Computed properties of MgBePb2P2As2 (P1)

MgBePb2P2As2 was derived from BeSnPAs (Cc) by replacing 50% of the Be by Mg in an ordered pattern, then replacing Sn by Pb.

Structure relaxed by r2SCAN in our DFT code. Relaxed separately: the hybrid HSE06 (VASP) and PBEsol (our DFT code).

Computing times, on virtual CPUs of a shared AMD EPYC server
Method | k-points | One run
r2SCAN (our DFT code) | 5×5×5 | 2.1 min on 1 CPU
r2SCAN (VASP) | 5×5×5 | not given
PBEsol (our DFT code) | 5×5×5 | 94 s on 1 CPU
TPSS (VASP) | 5×5×5 | not given
HSE06 (VASP) | 3×3×3 | not given
HISS+SOC (our DFT code) | 3×3×3 | 4.2 min on 6 CPUs
One run is the wall time to compute the 8-atom cell from scratch, at fixed geometry with those k-points, plus any analysis of its bands, orbitals and charges, which differs between methods. Semilocal runs correct the energies, forces and stresses of HSE06 (VASP) and HISS+SOC (our DFT code) for a coarse k-mesh, and a single run's time leaves them out.

Spin-orbit coupling is left out of the properties listed below, though the crystal holds Pb. The formation energy's elemental references include orthorhombic P. The HSE06 k-mesh is coarse, which can put its gap about 0.05 eV off.

The crystal is triclinic (P1). Its primitive cell in JSON:
{"lattice_angstrom": [[5.7914, -0.0001, 0.0053], [-0.0008, 5.7859, 0.0046], [-2.9238, -2.8596, 5.9156]], "species": ["Mg", "Be", "P", "P", "As", "As", "Pb", "Pb"], "fractional": [[0.888, 0.1175, 0.0004], [0.1142, 0.8845, 0.5002], [0.0226, 0.7855, 0.7298], [0.8056, 0.9944, 0.2703], [0.2213, 0.5434, 0.2678], [0.4737, 0.2031, 0.732], [0.6391, 0.3831, 0.4998], [0.3861, 0.6392, 0.9998]]}

At 0 K, r2SCAN finds no imaginary vibration at the zone centre, though the machine-learned potential SevenNet-0 finds almost no stiffness against one strain.

Band gap (eV): r2SCAN gives 0.24, HSE06 gives 0.62, PBEsol gives 0.00
Formation energy (eV/atom): r2SCAN gives −0.162, HSE06 gives −0.124, PBEsol gives −0.032
Volume per atom (Å³): r2SCAN gives 24.80, HSE06 gives 24.52, PBEsol gives 24.44
Bulk modulus (GPa): PBEsol gives 56

The r2SCAN gap is so narrow that the bands may be crossed or inverted. The hybrid HISS+SOC in our DFT code disagrees on the band gap, giving 0.87 eV.